Relaxed structures: La4ZrSi2O12

Biaxial strain was applied to La4ZrSi2O12 in the (0001) plane. Positive strain is tensile. Indices refer to the conventional cell of the ordered crystal (R-3). The atoms and the rest of the lattice relaxed, so that the only stress is the imposed one.

La4ZrSi2O12 (R-3), -0.8% biaxial strain in the (0001) plane, relaxed in r2SCAN (VASP):
{"group": "R-3", "cell": {"a": 5.376, "c": 26.664}, "sites": [["La", "6c", 0, 0, 0.1369], ["La", "6c", 0, 0, 0.2819], ["O", "18f", 0.0093, 0.5444, 0.1208], ["O", "18f", 0.0232, 0.5445, 0.2883], ["Si", "6c", 0, 0, 0.4219], ["Zr", "3a", 0, 0, 0]]}

La4ZrSi2O12 (R-3), -0.8% biaxial strain in the (0001) plane, relaxed in PBEsol (VASP):
{"group": "R-3", "cell": {"a": 5.355, "c": 26.481}, "sites": [["La", "6c", 0, 0, 0.1369], ["La", "6c", 0, 0, 0.2818], ["O", "18f", 0.0068, 0.4616, 0.1213], ["O", "18f", 0.0231, 0.4766, 0.2882], ["Si", "6c", 0, 0, 0.4222], ["Zr", "3a", 0, 0, 0]]}

La4ZrSi2O12 (R-3), -1.6% biaxial strain in the (0001) plane, relaxed in r2SCAN (VASP):
{"group": "R-3", "cell": {"a": 5.333, "c": 26.832}, "sites": [["La", "6c", 0, 0, 0.1367], ["La", "6c", 0, 0, 0.2814], ["O", "18f", 0.0083, 0.5393, 0.1209], ["O", "18f", 0.0225, 0.54, 0.288], ["Si", "6c", 0, 0, 0.4219], ["Zr", "3a", 0, 0, 0]]}

La4ZrSi2O12 (R-3), -1.6% biaxial strain in the (0001) plane, relaxed in PBEsol (VASP):
{"group": "R-3", "cell": {"a": 5.311, "c": 26.658}, "sites": [["La", "6c", 0, 0, 0.1367], ["La", "6c", 0, 0, 0.2813], ["O", "18f", 0.0058, 0.5402, 0.1214], ["O", "18f", 0.0223, 0.5419, 0.2878], ["Si", "6c", 0, 0, 0.4222], ["Zr", "3a", 0, 0, 0]]}

La4ZrSi2O12 (R-3), -2.4% biaxial strain in the (0001) plane, relaxed in r2SCAN (VASP):
{"group": "R-3", "cell": {"a": 5.289, "c": 27.005}, "sites": [["La", "6c", 0, 0, 0.1366], ["La", "6c", 0, 0, 0.281], ["O", "18f", 0.0073, 0.4739, 0.1211], ["O", "18f", 0.0218, 0.487, 0.2876], ["Si", "6c", 0, 0, 0.4219], ["Zr", "3a", 0, 0, 0]]}

La4ZrSi2O12 (R-3), -2.4% biaxial strain in the (0001) plane, relaxed in PBEsol (VASP):
{"group": "R-3", "cell": {"a": 5.268, "c": 26.84}, "sites": [["La", "6c", 0, 0, 0.1366], ["La", "6c", 0, 0, 0.2809], ["O", "18f", 0.0048, 0.4704, 0.1216], ["O", "18f", 0.0215, 0.4847, 0.2875], ["Si", "6c", 0, 0, 0.4223], ["Zr", "3a", 0, 0, 0]]}

La4ZrSi2O12 (R-3), -2.4% biaxial strain in the (0001) plane, other dimensions held, relaxed in r2SCAN (VASP):
{"group": "R-3", "cell": {"a": 5.289, "c": 26.499}, "sites": [["La", "6c", 0, 0, 0.1366], ["La", "6c", 0, 0, 0.2818], ["O", "18f", 0.0063, 0.476, 0.1215], ["O", "18f", 0.0229, 0.4889, 0.2877], ["Si", "6c", 0, 0, 0.4225], ["Zr", "3a", 0, 0, 0]]}

La4ZrSi2O12 (R-3), -2.4% biaxial strain in the (0001) plane, other dimensions held, relaxed in PBEsol (VASP):
{"group": "R-3", "cell": {"a": 5.268, "c": 26.31}, "sites": [["La", "6c", 0, 0, 0.1364], ["La", "6c", 0, 0, 0.2818], ["O", "18f", 0.0038, 0.4716, 0.122], ["O", "18f", 0.0228, 0.486, 0.2876], ["Si", "6c", 0, 0, 0.4229], ["Zr", "3a", 0, 0, 0]]}
